Co3Pt2Fe3 (R-3m)

This crystal was built from Co3Pt2Ni3 (R-3m; itself made from Ni3Fe by substitution) by replacing Ni by Fe.

The geometry is from r2SCAN (our DFT code, 500 eV cutoff) under symmetry constraints. Values from the hybrid HSE06 (our DFT code) and PBEsol (our DFT code) follow a separate relaxation.

Computing times, on virtual CPUs of a shared AMD EPYC server
Method | k-points | One run
r2SCAN (our DFT code) | 11×11×11 | 2 min on 2 CPUs
r2SCAN (VASP) | 11×11×11 | not given
PBEsol (our DFT code) | 11×11×11 | 2.1 min on 1 CPU
r2SCAN+rVV10 (our DFT code) | 11×11×11 | 86 s on 2 CPUs
SCAN+rVV10 (VASP) | 11×11×11 | not given
HSE06 (our DFT code) | 9×9×9 | 69 s on 16 CPUs
PBEsol+DMFT (w2dynamics) | 10×10×10 | not given
One run is the wall time to compute the 8-atom cell from scratch, at fixed geometry with those k-points, plus any analysis of its bands, orbitals and charges, which differs between methods. DMFT's k-points and times are for primitive cells, which can have fewer atoms, and one run covers its bands and all the iterations of its loop.

A machine-learned potential finds that this structure, once disturbed, distorts and gains at least 74 meV per atom. r2SCAN tends to overstate a metal's moments. HSE06 tends to make a metal's bands too wide and its moments too large, so a GGA is often nearer to measurement. The density of states is a broadened average over interpolated bands, and can be 20% or more from the value at the Fermi level itself. Bulk Co3Pt2Fe3 was computed with parallel spins. At its relaxed geometry under PBEsol, the lower of two antiparallel starts ends about 80 meV per magnetic atom higher, and no other order was tried.

{"space_group": "R-3m (No. 166, hexagonal axes)", "abc_angstrom": [4.162, 4.162, 20.425], "angles": [90, 90, 120], "sites": [["Co", "6c", 0, 0, 0.1268], ["Co", "3b", 0, 0, 0.5], ["Fe", "6c", 0, 0, 0.3766], ["Fe", "3a", 0, 0, 0], ["Pt", "6c", 0, 0, 0.2519]]}

At 0 K, the machine-learned potential MACE-MPA-0 finds it unstable against strain.

Property | Method and value
Formation energy (eV/atom) | r2SCAN gives −0.122, HSE06 gives −0.359, PBEsol gives 0.036
Spin moment per atom (μB) | r2SCAN gives 1.99, HSE06 gives 2.10, PBEsol gives 1.81
Volume per atom (Å³) | r2SCAN gives 12.76, HSE06 gives 13.29, PBEsol gives 12.26
Density of states at E_F (states/eV per atom) | r2SCAN gives 0.66, HSE06 gives 0.37, PBEsol gives 0.99

It has no band gap in r2SCAN, and the states at the Fermi level are mainly Co d and Fe d. It has none in HSE06 either. AM05 in the program VASP disagrees on the density of states at E_F, giving 1.24 states/eV per atom. Dynamical mean-field theory (PBEsol+DMFT in w2dynamics; U = 7.3 eV and J = 0.88 eV on Co d; U = 6.6 eV and J = 0.82 eV on Fe d) describes the paramagnet at 600 K. Such results depend on U and J. The paramagnet is a bad metal, in which d electrons of Fe scatter too strongly to form quasiparticles, so it has no mass enhancement. It has unscreened d moments of up to 2.6 μB.